Computed properties of Hf4VCr2N7 (C2/m)

Hf4VCr2N7 was built from Nb4VCr2N7 (C2/m; itself made from NbN by substitution) by replacing Nb by Hf.

Method
PBEsol: plane-wave DFT (our DFT code), gave the structure
MACE-MPA-0: machine-learned potential, relaxed for itself
r2SCAN: meta-GGA DFT (our DFT code), at the PBEsol geometry

Computing times, on virtual CPUs of a shared Intel Xeon (Granite Rapids) server
Method | k-points | One run
PBEsol (our DFT code) | 8×8×5 | 1.9 min on 8 CPUs
r2SCAN (our DFT code) | 8×8×5 | 2.4 min on 8 CPUs
MACE-MPA-0 | n/a | under 1 s on 1 CPU
One run is the wall time to compute the 14-atom cell from scratch, at fixed geometry with those k-points, plus any analysis of its bands, orbitals and charges, which differs between methods.

The density of states is a broadened average over interpolated bands, and can be 20% or more from the value at the Fermi level itself. Bulk Hf4VCr2N7 was computed with parallel spins. At its relaxed geometry under PBEsol, the lower of two antiparallel starts ends about 15 meV per magnetic atom higher, and no other order was tried.

Structure
Monoclinic, C2/m (No. 12), with a = 9.740 Å, b = 4.396 Å, c = 6.886 Å, β = 97.9°
N 4i (0.137, 0, 0.433), 4i (0.429, 0, 0.279), 4i (0.717, 0, 0.146), 2a (0, 0, 0)
V 2b (0, 1/2, 0)
Cr 4i (0.068, 0, 0.714)
Hf 4i (0.362, 0, 0.576), 4i (0.212, 0, 0.137)

Properties
Property | PBEsol | MACE-MPA-0 | r2SCAN
Formation energy (eV/atom) | −1.349 | −1.306 | n/a
Spin moment per atom (μB) | 0.48 | n/a | 0.57
Volume per atom (Å³) | 10.43 | 10.54 | n/a
Bulk modulus (GPa) | n/a | 221 | n/a
Density of states within 0.4 eV of E_F (states/eV per atom) | 0.45 | n/a | 0.28

It has no band gap in PBEsol, and the states at the Fermi level are mainly Cr d and V d. In VASP, PBEsol converged to another spin state.

Stability
At 0 K, MACE-MPA-0 finds no imaginary vibration in a supercell of 56 atoms.